Relaxed structures: IrSn

Biaxial strain was applied to IrSn in the (11-20) plane. Positive strain is tensile. The atoms and the rest of the lattice relaxed, so that the only stress is the imposed one.

IrSn (P63/mmc), relaxed in optB88-vdW (VASP):
{"group": "P6_3/mmc", "cell": {"a": 4.025, "c": 5.683}, "sites": [["Ir", "2a", 0, 0, 0], ["Sn", "2c", "1/3", "2/3", 0.25]]}

IrSn (P63/mmc), +0.5% biaxial strain in the (11-20) plane, relaxed in r2SCAN (our DFT code):
{"group": "Cmcm", "cell": {"a": 3.965, "b": 6.949, "c": 5.657}, "sites": [["Ir", "4a", 0, 0, 0], ["Sn", "4c", 0, 0.3317, 0.25]]}

IrSn (P63/mmc), +0.5% biaxial strain in the (11-20) plane, relaxed in PBEsol (our DFT code):
{"group": "Cmcm", "cell": {"a": 3.957, "b": 6.935, "c": 5.616}, "sites": [["Ir", "4a", 0, 0, 0], ["Sn", "4c", 0, 0.3316, 0.25]]}

IrSn (P63/mmc), +0.5% biaxial strain in the (11-20) plane, relaxed in optB88-vdW (VASP):
{"group": "Cmcm", "cell": {"a": 3.998, "b": 7.007, "c": 5.712}, "sites": [["Ir", "4a", 0, 0, 0], ["Sn", "4c", 0, 0.3317, 0.25]]}

IrSn (P63/mmc), +0.5% biaxial strain in the (11-20) plane, relaxed in SOGGA (VASP):
{"group": "Cmcm", "cell": {"a": 3.943, "b": 6.913, "c": 5.599}, "sites": [["Ir", "4a", 0, 0, 0], ["Sn", "4c", 0, 0.3315, 0.25]]}

IrSn (P63/mmc), +0.5% biaxial strain in the (11-20) plane, relaxed in HSE06 (our DFT code):
{"group": "Cmcm", "cell": {"a": 3.936, "b": 6.896, "c": 5.682}, "sites": [["Ir", "4a", 0, 0, 0], ["Sn", "4c", 0, 0.3317, 0.25]]}

IrSn (P63/mmc), +1% biaxial strain in the (11-20) plane, relaxed in r2SCAN (our DFT code):
{"group": "Cmcm", "cell": {"a": 3.939, "b": 6.983, "c": 5.685}, "sites": [["Ir", "4a", 0, 0, 0], ["Sn", "4c", 0, 0.33, 0.25]]}

IrSn (P63/mmc), +1% biaxial strain in the (11-20) plane, relaxed in PBEsol (our DFT code):
{"group": "Cmcm", "cell": {"a": 3.928, "b": 6.97, "c": 5.643}, "sites": [["Ir", "4a", 0, 0, 0], ["Sn", "4c", 0, 0.3298, 0.25]]}

IrSn (P63/mmc), +1% biaxial strain in the (11-20) plane, relaxed in optB88-vdW (VASP):
{"group": "Cmcm", "cell": {"a": 3.971, "b": 7.041, "c": 5.74}, "sites": [["Ir", "4a", 0, 0, 0], ["Sn", "4c", 0, 0.33, 0.25]]}

IrSn (P63/mmc), +1% biaxial strain in the (11-20) plane, relaxed in SOGGA (VASP):
{"group": "Cmcm", "cell": {"a": 3.914, "b": 6.948, "c": 5.627}, "sites": [["Ir", "4a", 0, 0, 0], ["Sn", "4c", 0, 0.3296, 0.25]]}

IrSn (P63/mmc), +1% biaxial strain in the (11-20) plane, relaxed in HSE06 (our DFT code):
{"group": "Cmcm", "cell": {"a": 3.909, "b": 6.93, "c": 5.71}, "sites": [["Ir", "4a", 0, 0, 0], ["Sn", "4c", 0, 0.33, 0.25]]}

IrSn (P63/mmc), +1.5% biaxial strain in the (11-20) plane, relaxed in r2SCAN (our DFT code):
{"group": "Cmcm", "cell": {"a": 3.911, "b": 7.018, "c": 5.714}, "sites": [["Ir", "4a", 0, 0, 0], ["Sn", "4c", 0, 0.3284, 0.25]]}

IrSn (P63/mmc), +1.5% biaxial strain in the (11-20) plane, relaxed in optB88-vdW (VASP):
{"group": "Cmcm", "cell": {"a": 3.943, "b": 7.076, "c": 5.768}, "sites": [["Ir", "4a", 0, 0, 0], ["Sn", "4c", 0, 0.3284, 0.25]]}

IrSn (P63/mmc), +1.5% biaxial strain in the (11-20) plane, relaxed in SOGGA (VASP):
{"group": "Cmcm", "cell": {"a": 3.883, "b": 6.982, "c": 5.655}, "sites": [["Ir", "4a", 0, 0, 0], ["Sn", "4c", 0, 0.3278, 0.25]]}

IrSn (P63/mmc), +1.5% biaxial strain in the (11-20) plane, other dimensions held, relaxed in PBEsol (our DFT code):
{"group": "Cmcm", "cell": {"a": 3.984, "b": 7.004, "c": 5.671}, "sites": [["Ir", "4a", 0, 0, 0], ["Sn", "4c", 0, 0.3312, 0.25]]}

IrSn (P63/mmc), +1.5% biaxial strain in the (11-20) plane, other dimensions held, relaxed in optB88-vdW (VASP):
{"group": "Cmcm", "cell": {"a": 4.025, "b": 7.076, "c": 5.768}, "sites": [["Ir", "4a", 0, 0, 0], ["Sn", "4c", 0, 0.3313, 0.25]]}

IrSn (P63/mmc), +1.5% biaxial strain in the (11-20) plane, other dimensions held, relaxed in SOGGA (VASP):
{"group": "Cmcm", "cell": {"a": 3.971, "b": 6.982, "c": 5.655}, "sites": [["Ir", "4a", 0, 0, 0], ["Sn", "4c", 0, 0.3312, 0.25]]}
